Relaxed structures: Rb4AuI3

Hydrostatic pressure was applied to Rb4AuI3. The atoms and the lattice relaxed at each pressure.

Rb4AuI3 (Cmmm), relaxed in PBEsol+D3 (GPAW):
{"group": "Cmmm", "cell": {"a": 10.117, "b": 14.307, "c": 5.06}, "sites": [["Au", "2c", 0, 0.5, 0.5], ["I", "2d", 0, 0, 0.5], ["I", "4e", 0.25, 0.25, 0], ["Rb", "4g", 0.2411, 0.5, 0], ["Rb", "4j", 0, 0.2549, 0.5]]}

Rb4AuI3 (Cmmm), relaxed in r2SCAN+D4 (our DFT code):
{"group": "Cmmm", "cell": {"a": 10.276, "b": 14.527, "c": 5.136}, "sites": [["Au", "2c", 0, 0.5, 0.5], ["I", "2d", 0, 0, 0.5], ["I", "4e", 0.25, 0.25, 0], ["Rb", "4g", 0.2412, 0.5, 0], ["Rb", "4j", 0, 0.2548, 0.5]]}

Rb4AuI3 (Cmmm), at 2 GPa, relaxed in r2SCAN (our DFT code):
{"group": "Cmmm", "cell": {"a": 9.887, "b": 13.984, "c": 4.946}, "sites": [["Au", "2c", 0, 0.5, 0.5], ["I", "2d", 0, 0, 0.5], ["I", "4e", 0.25, 0.25, 0], ["Rb", "4g", 0.2391, 0.5, 0], ["Rb", "4j", 0, 0.2559, 0.5]]}

Rb4AuI3 (Cmmm), at 2 GPa, relaxed in PBEsol (our DFT code):
{"group": "Cmmm", "cell": {"a": 9.746, "b": 13.788, "c": 4.878}, "sites": [["Au", "2c", 0, 0.5, 0.5], ["I", "2d", 0, 0, 0.5], ["I", "4e", 0.25, 0.25, 0], ["Rb", "4g", 0.2392, 0.5, 0], ["Rb", "4j", 0, 0.2559, 0.5]]}

Rb4AuI3 (Cmmm), at 2 GPa, relaxed in PBEsol+D3 (GPAW):
{"group": "Cmmm", "cell": {"a": 9.644, "b": 13.7, "c": 4.867}, "sites": [["Au", "2c", 0, 0.5, 0.5], ["I", "2d", 0, 0, 0.5], ["I", "4e", 0.25, 0.25, 0], ["Rb", "4g", 0.2384, 0.5, 0], ["Rb", "4j", 0, 0.2563, 0.5]]}

Rb4AuI3 (Cmmm), at 2 GPa, relaxed in r2SCAN+D4 (our DFT code):
{"group": "Cmmm", "cell": {"a": 9.849, "b": 13.931, "c": 4.927}, "sites": [["Au", "2c", 0, 0.5, 0.5], ["I", "2d", 0, 0, 0.5], ["I", "4e", 0.25, 0.25, 0], ["Rb", "4g", 0.2389, 0.5, 0], ["Rb", "4j", 0, 0.256, 0.5]]}

Rb4AuI3 (Cmmm), at 4 GPa, relaxed in r2SCAN (our DFT code):
{"group": "Cmmm", "cell": {"a": 9.581, "b": 13.605, "c": 4.831}, "sites": [["Au", "2c", 0, 0.5, 0.5], ["I", "2d", 0, 0, 0.5], ["I", "4e", 0.25, 0.25, 0], ["Rb", "4g", 0.2375, 0.5, 0], ["Rb", "4j", 0, 0.2568, 0.5]]}

Rb4AuI3 (Cmmm), at 4 GPa, relaxed in PBEsol (our DFT code):
{"group": "Cmmm", "cell": {"a": 9.412, "b": 13.416, "c": 4.78}, "sites": [["Au", "2c", 0, 0.5, 0.5], ["I", "2d", 0, 0, 0.5], ["I", "4e", 0.25, 0.25, 0], ["Rb", "4g", 0.2373, 0.5, 0], ["Rb", "4j", 0, 0.2569, 0.5]]}

Rb4AuI3 (Cmmm), at 4 GPa, relaxed in r2SCAN+D4 (our DFT code):
{"group": "Cmmm", "cell": {"a": 9.54, "b": 13.562, "c": 4.821}, "sites": [["Au", "2c", 0, 0.5, 0.5], ["I", "2d", 0, 0, 0.5], ["I", "4e", 0.25, 0.25, 0], ["Rb", "4g", 0.2373, 0.5, 0], ["Rb", "4j", 0, 0.2568, 0.5]]}

Rb4AuI3 (Cmmm), at 6 GPa, relaxed in r2SCAN (our DFT code):
{"group": "Cmmm", "cell": {"a": 8.476, "b": 13.31, "c": 5.181}, "sites": [["Au", "2c", 0, 0.5, 0.5], ["I", "2d", 0, 0, 0.5], ["I", "4e", 0.25, 0.25, 0], ["Rb", "4g", 0.2345, 0.5, 0], ["Rb", "4j", 0, 0.2581, 0.5]]}

Rb4AuI3 (Cmmm), at 6 GPa, relaxed in PBEsol (our DFT code):
{"group": "Cmmm", "cell": {"a": 8.109, "b": 13.119, "c": 5.228}, "sites": [["Au", "2c", 0, 0.5, 0.5], ["I", "2d", 0, 0, 0.5], ["I", "4e", 0.25, 0.25, 0], ["Rb", "4g", 0.2344, 0.5, 0], ["Rb", "4j", 0, 0.2586, 0.5]]}

Rb4AuI3 (Cmmm), at 6 GPa, relaxed in PBEsol+D3 (GPAW) (doubtful: it relaxed to a cell whose proportions differ from the given one's by over 8%):
{"group": "Cmmm", "cell": {"a": 7.769, "b": 12.998, "c": 5.328}, "sites": [["Au", "2c", 0, 0.5, 0.5], ["I", "2d", 0, 0, 0.5], ["I", "4e", 0.25, 0.25, 0], ["Rb", "4g", 0.2329, 0.5, 0], ["Rb", "4j", 0, 0.2596, 0.5]]}

Rb4AuI3 (Cmmm), at 6 GPa, relaxed in r2SCAN+D4 (our DFT code):
{"group": "Cmmm", "cell": {"a": 8.397, "b": 13.271, "c": 5.194}, "sites": [["Au", "2c", 0, 0.5, 0.5], ["I", "2d", 0, 0, 0.5], ["I", "4e", 0.25, 0.25, 0], ["Rb", "4g", 0.2342, 0.5, 0], ["Rb", "4j", 0, 0.2582, 0.5]]}
